Relaxed structures: In2NSb

Shear strain was applied to In2NSb between [0001] and [11-20]. The strain is the decrease of the right angle between them, in hundredths of a radian. Indices refer to the conventional cell of the ordered crystal (R3m). Only the atoms relaxed in the strained cells.

In2NSb (R3m), relaxed in r2SCAN (VASP):
{"group": "R3m", "cell": {"a": 3.961, "c": 21.329}, "sites": [["In", "3a", 0, 0, 0.518], ["In", "3a", 0, 0, 0.9759], ["N", "3a", 0, 0, 0.8749], ["Sb", "3a", 0, 0, 0.3812]]}

In2NSb (R3m), +1.5% shear strain between [0001] and [11-20], relaxed in r2SCAN (VASP):
4
Lattice="-0.0144 -1.9805 -3.4304 -0.0288 -3.9611 0 -7.0944 1.9254 1.1435" pbc="T T T"
Sb -6.102 -2.056 -1.144
In -3.184 -1.983 -1.143
N -2.668 -0.005 0
In -0.515 -0.014 0

In2NSb (R3m), +1.5% shear strain between [0001] and [11-20], relaxed in PBEsol (VASP):
4
Lattice="-0.0146 -1.9417 -3.3631 -0.0291 -3.8834 0 -7.1877 1.8877 1.121" pbc="T T T"
Sb -6.144 -2.02 -1.121
In -3.222 -1.939 -1.121
N -2.71 -0.001 0
In -0.558 -0.017 0

In2NSb (R3m), +3% shear strain between [0001] and [11-20], relaxed in r2SCAN (VASP):
4
Lattice="-0.0288 -1.9805 -3.4304 -0.0575 -3.9611 0 -7.08 1.8704 1.1435" pbc="T T T"
Sb -6.115 -2.13 -1.143
In -3.199 -1.986 -1.144
N -2.669 -0.01 0
In -0.515 -0.027 0

In2NSb (R3m), +3% shear strain between [0001] and [11-20], relaxed in PBEsol (VASP):
4
Lattice="-0.0291 -1.9417 -3.3631 -0.0583 -3.8834 0 -7.1731 1.8337 1.121" pbc="T T T"
Sb -6.157 -2.1 -1.121
In -3.237 -1.936 -1.121
N -2.71 -0.002 0
In -0.558 -0.035 0

In2NSb (R3m), +4.5% shear strain between [0001] and [11-20], relaxed in r2SCAN (VASP):
4
Lattice="-0.0431 -1.9805 -3.4304 -0.0863 -3.9611 0 -7.0656 1.8153 1.1435" pbc="T T T"
Sb -6.128 -2.205 -1.143
In -3.214 -1.99 -1.144
N -2.669 -0.015 0
In -0.516 -0.04 0

In2NSb (R3m), +4.5% shear strain between [0001] and [11-20], relaxed in PBEsol (VASP):
4
Lattice="-0.0437 -1.9417 -3.3631 -0.0874 -3.8834 0 -7.1585 1.7796 1.121" pbc="T T T"
Sb -6.169 -2.178 -1.121
In -3.253 -1.934 -1.121
In -0.559 -0.051 0
N -2.71 -0.004 0
